Relaxed structures: Y2InN3

In Y2InN3, one In atom in 5 was replaced by Cd or Sn. All runs used one cell of 30 atoms, in which the atoms and the lattice relaxed.

Y2InN3 (I4/mmm), relaxed in PBEsol (VASP):
{"group": "I4/mmm", "cell": {"a": 3.404, "c": 14.288}, "sites": [["In", "2a", 0, 0, 0], ["N", "2b", 0, 0, 0.5], ["N", "4e", 0, 0, 0.167], ["Y", "4e", 0, 0, 0.3369]]}

Cd substituting for In in Y2InN3 (I4/mmm), 1 in 5, spin-polarized, relaxed in PBEsol (VASP):
{"group": "I4/m", "cell": {"a": 7.612, "c": 14.331}, "sites": [["Cd", "2a", 0, 0, 0], ["In", "8h", 0.1018, 0.2999, 0.5], ["N", "2b", 0, 0, 0.5], ["N", "4e", 0, 0, 0.1703], ["N", "8h", 0.1069, 0.313, 0], ["N", "16i", 0.1016, 0.3002, 0.3321], ["Y", "4e", 0, 0, 0.3373], ["Y", "16i", 0.0996, 0.2993, 0.1624]]}

Sn substituting for In in Y2InN3 (I4/mmm), 1 in 5, relaxed in PBEsol (VASP):
{"group": "I4/m", "cell": {"a": 7.622, "c": 14.319}, "sites": [["In", "8h", 0.1017, 0.299, 0.5], ["N", "2b", 0, 0, 0.5], ["N", "4e", 0, 0, 0.1671], ["N", "8h", 0.0967, 0.2899, 0], ["N", "16i", 0.0998, 0.3, 0.3328], ["Sn", "2a", 0, 0, 0], ["Y", "4e", 0, 0, 0.3368], ["Y", "16i", 0.1001, 0.3006, 0.1639]]}
